Monoclinic Ge2BiSb3Te5Se3 from first principles

Ge2BiSb3Te5Se3 was modelled from Ge2BiSb3Te8 (Cm; itself made from GeSb2Te4 by substitution) by replacing 37.5% of the Te by Se in an ordered pattern.

Our DFT code relaxed the cell in PBEsol, with our DFT code's soft PAW datasets, plane waves to 420 eV, Gaussian smearing of 0.02 eV. That geometry also served for the hybrid HSE06 (VASP). A copy was also relaxed with the machine-learned potential PET-OMat-S.

Computing times, on virtual CPUs of a shared Intel Xeon (Granite Rapids) server
Method | k-points | One run
PBEsol (our DFT code) | 5×5×3 | 4.2 min on 2 CPUs
HSE06 (VASP) | 3×3×1 | not given
PET-OMat-S | n/a | under 1 s on 1 CPU
One run is the wall time to compute the 14-atom cell from scratch, at fixed geometry with those k-points, plus any analysis of its bands, orbitals and charges, which differs between methods.

A machine-learned potential finds that this structure, once disturbed, distorts and gains at least 15 meV per atom. The HSE06 k-mesh misses a band edge, which was reached by a step of 0.32 eV along the PBEsol bands. Spin-orbit coupling is left out of the properties listed below, though the crystal holds Bi and Te.

data_Ge2BiSb3Te5Se3
_symmetry_space_group_name_H-M 'Cm'
_symmetry_Int_Tables_number 8
_cell_length_a 13.024
_cell_length_b 5.93
_cell_length_c 11.882
_cell_angle_alpha 90
_cell_angle_beta 114.17
_cell_angle_gamma 90
loop_
_atom_site_label
_atom_site_fract_x
_atom_site_fract_y
_atom_site_fract_z
Ge1 0.9785 0 0.9844
Ge2 0.9891 0 0.4842
Sb1 0.7482 0 0.1022
Sb2 0.4869 0 0.7306
Sb3 0.7494 0 0.613
Te1 0.0255 0 0.264
Se1 0.2429 0 0.1317
Se2 0.5133 0 0.5093
Te2 0.7621 0 0.3816
Te3 0.0144 0 0.7603
Te4 0.252 0 0.6603
Te5 0.5025 0 0.9979
Se3 0.7669 0 0.8912
Bi1 0.4683 0 0.2394

At 0 K, PET-OMat-S finds it unstable, with imaginary vibration at the zone centre (down to 103i cm⁻¹).

Property | Method and value
Band gap (eV) | HSE06 gives 0.47
Formation energy (eV/atom) | PBEsol gives −0.082, PET-OMat-S gives −0.100
Volume per atom (Å³) | PBEsol gives 29.90, PET-OMat-S gives 32.66